Relaxed structures: In2CS

In In2CS, one C atom in 9 was replaced by N, P or As. All runs used one cell of 36 atoms, in which the atoms and the lattice relaxed.

N substituting for C in In2CS (P3m1), 1 in 9, relaxed in PBEsol (Quantum ESPRESSO):
{"group": "R3m", "cell": {"a": 11.349, "c": 19.899}, "sites": [["C", "3a", 0, 0, 0.6277], ["C", "3a", 0, 0, 0.961], ["C", "18c", 0.0012, 0.3335, 0.9608], ["In", "3a", 0, 0, 0.1856], ["In", "3a", 0, 0, 0.5198], ["In", "3a", 0, 0, 0.8529], ["In", "9b", 0.1087, 0.5543, 0.9831], ["In", "9b", 0.1107, 0.2214, 0.9828], ["In", "9b", 0.111, 0.2221, 0.6494], ["In", "18c", 0.0007, 0.3339, 0.5193], ["N", "3a", 0, 0, 0.2926], ["S", "9b", 0.1104, 0.5552, 0.7876], ["S", "9b", 0.1107, 0.2213, 0.4534], ["S", "9b", 0.1109, 0.2217, 0.7869]]}

P substituting for C in In2CS (P3m1), 1 in 9, relaxed in PBEsol (Quantum ESPRESSO):
{"group": "R3m", "cell": {"a": 11.489, "c": 19.931}, "sites": [["C", "3a", 0, 0, 0.6275], ["C", "3a", 0, 0, 0.9616], ["C", "18c", 0.0057, 0.3355, 0.6272], ["In", "3a", 0, 0, 0.1747], ["In", "3a", 0, 0, 0.5189], ["In", "3a", 0, 0, 0.8533], ["In", "9b", 0.0802, 0.5401, 0.9856], ["In", "9b", 0.1106, 0.2213, 0.9827], ["In", "9b", 0.1108, 0.2217, 0.6486], ["In", "18c", 0.0015, 0.3349, 0.5192], ["P", "3a", 0, 0, 0.2985], ["S", "9b", 0.1061, 0.553, 0.7865], ["S", "9b", 0.1095, 0.5548, 0.1212], ["S", "9b", 0.1108, 0.2216, 0.7877]]}

As substituting for C in In2CS (P3m1), 1 in 9, relaxed in PBEsol (Quantum ESPRESSO):
{"group": "R3m", "cell": {"a": 11.522, "c": 19.937}, "sites": [["As", "3a", 0, 0, 0.3013], ["C", "3a", 0, 0, 0.6273], ["C", "3a", 0, 0, 0.9617], ["C", "18c", 0.0068, 0.3357, 0.6271], ["In", "3a", 0, 0, 0.1733], ["In", "3a", 0, 0, 0.5186], ["In", "3a", 0, 0, 0.8534], ["In", "9b", 0.0741, 0.537, 0.9861], ["In", "9b", 0.1107, 0.2213, 0.9827], ["In", "9b", 0.1109, 0.2217, 0.6483], ["In", "18c", 0.0002, 0.332, 0.8524], ["S", "9b", 0.1052, 0.5526, 0.7861], ["S", "9b", 0.1088, 0.5544, 0.1215], ["S", "9b", 0.1108, 0.2215, 0.7879]]}
